Relaxed structures: TaMoCN

Films of TaMoCN with (11-20) faces were cut to different thicknesses. Each has the bulk's composition, and bare surfaces. The in-plane lattice was held at the bulk's, and all atoms relaxed.

TaMoCN (P-6m2), relaxed in r2SCAN (VASP):
{"group": "P-6m2", "cell": {"a": 2.942, "c": 11.481}, "sites": [["C", "2g", 0, 0, 0.1309], ["Mo", "2i", "2/3", "1/3", 0.2493], ["N", "2h", "1/3", "2/3", 0.3789], ["Ta", "1e", "2/3", "1/3", 0], ["Ta", "1f", "2/3", "1/3", 0.5]]}

TaMoCN (P-6m2), relaxed in PBEsol (Quantum ESPRESSO):
{"group": "P-6m2", "cell": {"a": 2.918, "c": 11.415}, "sites": [["C", "2g", 0, 0, 0.1306], ["Mo", "2i", "2/3", "1/3", 0.2498], ["N", "2h", "1/3", "2/3", 0.3784], ["Ta", "1e", "2/3", "1/3", 0], ["Ta", "1f", "2/3", "1/3", 0.5]]}

The (11-20) surface of TaMoCN (P-6m2), 4.4 Å film, relaxed in r2SCAN (VASP):
24
Lattice="11.4806 0 0 0 5.096 0 0 0 15.9209" pbc="T T F"
Ta 0 4.037 6.525
N 4.305 0.732 6.584
N 7.175 0.732 6.584
C 1.538 2.662 6.617
C 9.942 2.662 6.617
Ta 5.74 4.459 6.577
Mo 2.863 4.266 6.684
Mo 8.617 4.266 6.684
Ta 0 1.704 7.96
Mo 2.874 1.715 7.96
Ta 5.74 1.688 7.96
Mo 8.607 1.715 7.96
N 4.359 3.371 7.96
N 7.122 3.371 7.96
C 1.455 5.074 7.96
C 10.025 5.074 7.96
Mo 2.863 4.266 9.236
Mo 8.617 4.266 9.236
N 4.305 0.732 9.336
N 7.175 0.732 9.336
C 1.538 2.662 9.304
C 9.942 2.662 9.304
Ta 5.74 4.459 9.344
Ta 0 4.037 9.395

The (11-20) surface of TaMoCN (P-6m2), 4.4 Å film, relaxed in PBEsol (Quantum ESPRESSO):
24
Lattice="11.415 0 0 0 5.0536 0 0 0 15.9209" pbc="T T F"
Ta 0 4.031 6.536
N 4.272 0.729 6.604
N 7.143 0.729 6.604
C 1.523 2.647 6.633
C 9.892 2.647 6.633
Ta 5.708 4.401 6.584
Mo 2.862 4.224 6.687
Mo 8.553 4.224 6.687
Ta 0 1.689 7.96
Mo 2.864 1.681 7.96
Ta 5.708 1.678 7.96
Mo 8.551 1.681 7.96
N 4.321 3.35 7.96
N 7.094 3.35 7.96
C 1.455 5.029 7.96
C 9.96 5.029 7.96
Mo 2.862 4.224 9.234
Mo 8.553 4.224 9.234
N 4.272 0.729 9.317
N 7.143 0.729 9.317
C 1.523 2.647 9.288
C 9.892 2.647 9.288
Ta 5.708 4.401 9.337
Ta 0 4.031 9.385

The (11-20) surface of TaMoCN (P-6m2), 5.8 Å film, relaxed in r2SCAN (VASP):
32
Lattice="11.4806 0 0 0 5.096 0 0 0 17.3814" pbc="T T F"
Ta 0 4.074 6.534
N 4.27 0.731 6.634
N 7.21 0.731 6.634
C 1.534 2.683 6.631
C 9.946 2.683 6.631
Ta 5.74 4.457 6.595
Mo 2.882 4.237 6.837
Mo 8.599 4.237 6.837
Mo 2.857 1.708 7.844
Mo 8.624 1.708 7.844
C 1.427 0.026 7.895
C 10.054 0.026 7.895
Ta 0 1.693 7.88
Ta 5.74 1.683 7.929
N 4.43 3.347 7.863
N 7.05 3.347 7.863
N 4.43 0.799 9.518
N 7.05 0.799 9.518
C 1.427 2.574 9.486
C 10.054 2.574 9.486
Ta 0 4.241 9.501
Ta 5.74 4.231 9.452
Mo 2.857 4.256 9.537
Mo 8.624 4.256 9.537
Mo 2.882 1.689 10.544
Mo 8.599 1.689 10.544
N 4.27 3.279 10.747
N 7.21 3.279 10.747
C 1.534 0.135 10.75
C 9.946 0.135 10.75
Ta 0 1.526 10.847
Ta 5.74 1.909 10.787

The (11-20) surface of TaMoCN (P-6m2), 5.8 Å film, relaxed in PBEsol (Quantum ESPRESSO):
32
Lattice="11.415 0 0 0 5.0536 0 0 0 17.3814" pbc="T T F"
N 4.248 0.72 6.646
N 7.167 0.72 6.646
Ta 0 4.066 6.55
Ta 5.708 4.391 6.607
C 1.521 2.667 6.657
C 9.894 2.667 6.657
Mo 2.875 4.207 6.822
Mo 8.54 4.207 6.822
C 1.435 0.013 7.928
C 9.98 0.013 7.928
Ta 0 1.673 7.879
Mo 2.848 1.691 7.871
Ta 5.708 1.676 7.921
Mo 8.567 1.691 7.871
N 4.379 3.329 7.894
N 7.036 3.329 7.894
N 4.379 0.802 9.487
N 7.036 0.802 9.487
C 1.435 2.54 9.453
C 9.98 2.54 9.453
Ta 0 4.2 9.502
Mo 2.848 4.217 9.511
Ta 5.708 4.203 9.46
Mo 8.567 4.217 9.511
Mo 2.875 1.68 10.559
Mo 8.54 1.68 10.559
C 1.521 0.14 10.724
C 9.894 0.14 10.724
N 4.248 3.247 10.735
N 7.167 3.247 10.735
Ta 0 1.54 10.831
Ta 5.708 1.864 10.774

The (11-20) surface of TaMoCN (P-6m2), 7.3 Å film, relaxed in r2SCAN (VASP):
40
Lattice="11.4806 0 0 0 5.096 0 0 0 18.8418" pbc="T T F"
Ta 0 4.049 6.468
N 4.282 0.716 6.594
N 7.199 0.716 6.594
C 1.517 2.667 6.56
C 9.964 2.667 6.56
Ta 5.74 4.425 6.575
Mo 2.877 4.27 6.74
Mo 8.604 4.27 6.74
Mo 2.858 1.803 7.759
Mo 8.623 1.803 7.759
C 1.501 0.012 7.943
C 9.979 0.012 7.943
Ta 0 1.686 7.913
Ta 5.74 1.67 7.935
N 4.372 3.384 7.906
N 7.109 3.384 7.906
N 4.412 0.877 9.421
N 7.068 0.877 9.421
C 1.505 2.5 9.421
C 9.976 2.5 9.421
Mo 2.856 4.088 9.421
Mo 8.625 4.088 9.421
Ta 0 4.238 9.421
Ta 5.74 4.288 9.421
C 1.501 0.012 10.899
C 9.979 0.012 10.899
Ta 0 1.686 10.929
Ta 5.74 1.67 10.906
N 4.372 3.384 10.936
N 7.109 3.384 10.936
Mo 2.858 1.803 11.083
Mo 8.623 1.803 11.083
Mo 2.877 4.27 12.102
Mo 8.604 4.27 12.102
N 4.282 0.716 12.248
N 7.199 0.716 12.248
C 1.517 2.667 12.282
C 9.964 2.667 12.282
Ta 5.74 4.425 12.266
Ta 0 4.049 12.374

The (11-20) surface of TaMoCN (P-6m2), 7.3 Å film, relaxed in PBEsol (Quantum ESPRESSO):
40
Lattice="11.415 0 0 0 5.0536 0 0 0 18.8418" pbc="T T F"
Ta 0 4.058 6.499
N 4.261 0.711 6.627
N 7.154 0.711 6.627
C 1.506 2.665 6.618
C 9.909 2.665 6.618
Ta 5.708 4.362 6.582
Mo 2.88 4.229 6.748
Mo 8.535 4.229 6.748
Mo 2.85 1.753 7.81
Mo 8.565 1.753 7.81
Ta 0 1.676 7.917
Ta 5.708 1.658 7.934
N 4.339 3.353 7.923
N 7.076 3.353 7.923
C 1.491 0.004 7.967
C 9.924 0.004 7.967
N 4.374 0.87 9.421
N 7.041 0.87 9.421
C 1.491 2.485 9.421
C 9.924 2.485 9.421
Mo 2.844 4.093 9.421
Mo 8.571 4.093 9.421
Ta 0 4.187 9.421
Ta 5.708 4.248 9.421
C 1.491 0.004 10.875
C 9.924 0.004 10.875
Ta 0 1.676 10.925
Ta 5.708 1.658 10.908
N 4.339 3.353 10.919
N 7.076 3.353 10.919
Mo 2.85 1.753 11.032
Mo 8.565 1.753 11.032
Mo 2.88 4.229 12.094
Mo 8.535 4.229 12.094
N 4.261 0.711 12.214
N 7.154 0.711 12.214
C 1.506 2.665 12.224
C 9.909 2.665 12.224
Ta 0 4.058 12.342
Ta 5.708 4.362 12.26
